Relaxed structures: GeTe

Sheets with different numbers of (0001) layers were taken from layered GeTe, stacked as in the bulk. Each sheet stands free in vacuum, and its atoms and in-plane lattice relaxed.

GeTe (P3m1), relaxed in r2SCAN+rVV10 (our DFT code):
{"group": "P3m1", "cell": {"a": 3.942, "c": 4.59}, "sites": [["Ge", "1a", 0, 0, 0.9969], ["Te", "1b", "1/3", "2/3", 0.3324]]}

GeTe (P3m1), relaxed in vdW-DF-C09 (SIESTA):
{"group": "P3m1", "cell": {"a": 3.996, "c": 4.377}, "sites": [["Ge", "1a", 0, 0, 0.9826], ["Te", "1b", "1/3", "2/3", 0.3467]]}

A sheet of GeTe (P3m1), 1 layer, relaxed in r2SCAN+rVV10 (our DFT code):
2
Lattice="3.8955 0 0 -1.9478 3.3736 0 0 0 14.5647" pbc="T T F"
Ge 0 0 6.509
Te 1.948 1.125 8.055

A sheet of GeTe (P3m1), 1 layer, relaxed in rVV10 (our DFT code):
2
Lattice="3.9798 0 0 -1.9899 3.4466 0 0 0 14.5647" pbc="T T F"
Ge 0 0 6.496
Te 1.99 1.149 8.069

A sheet of GeTe (P3m1), 1 layer, relaxed in vdW-DF-C09 (SIESTA):
2
Lattice="3.9336 0 0 -1.9668 3.4066 0 0 0 14.5647" pbc="T T F"
Ge 0 0 6.489
Te 1.967 1.136 8.076

A sheet of GeTe (P3m1), 2 layers, relaxed in r2SCAN+rVV10 (our DFT code):
4
Lattice="3.9114 0 0 -1.9557 3.3874 0 0 0 19.0693" pbc="T T F"
Ge 0 0 6.383
Te 1.956 1.129 7.929
Ge 0 0 11.144
Te 1.956 1.129 12.682

A sheet of GeTe (P3m1), 2 layers, relaxed in rVV10 (our DFT code):
4
Lattice="4.0043 0 0 -2.0021 3.4678 0 0 0 19.0693" pbc="T T F"
Ge 0 0 6.409
Te 2.002 1.156 7.982
Ge 0 0 11.094
Te 2.002 1.156 12.655

A sheet of GeTe (P3m1), 2 layers, relaxed in vdW-DF-C09 (SIESTA):
4
Lattice="3.9524 0 0 -1.9762 3.4229 0 0 0 19.0693" pbc="T T F"
Ge 0 0 6.464
Te 1.976 1.141 8.056
Ge 0 0 11.021
Te 1.976 1.141 12.597

A sheet of GeTe (P3m1), 3 layers, relaxed in r2SCAN+rVV10 (our DFT code):
6
Lattice="3.9181 0 0 -1.959 3.3932 0 0 0 23.5738" pbc="T T F"
Ge 0 0 6.278
Te 1.959 1.131 7.822
Ge 0 0 11.018
Te 1.959 1.131 12.558
Ge 0 0 15.755
Te 1.959 1.131 17.291

A sheet of GeTe (P3m1), 3 layers, relaxed in rVV10 (our DFT code):
6
Lattice="4.0162 0 0 -2.0081 3.4781 0 0 0 23.5738" pbc="T T F"
Ge 0 0 6.358
Te 2.008 1.159 7.928
Ge 0 0 11.008
Te 2.008 1.159 12.572
Ge 0 0 15.65
Te 2.008 1.159 17.206

A sheet of GeTe (P3m1), 3 layers, relaxed in vdW-DF-C09 (SIESTA):
6
Lattice="3.9625 0 0 -1.9812 3.4316 0 0 0 23.5738" pbc="T T F"
Ge 0 0 6.516
Te 1.981 1.144 8.11
Ge 0 0 10.995
Te 1.981 1.144 12.582
Ge 0 0 15.472
Te 1.981 1.144 17.047
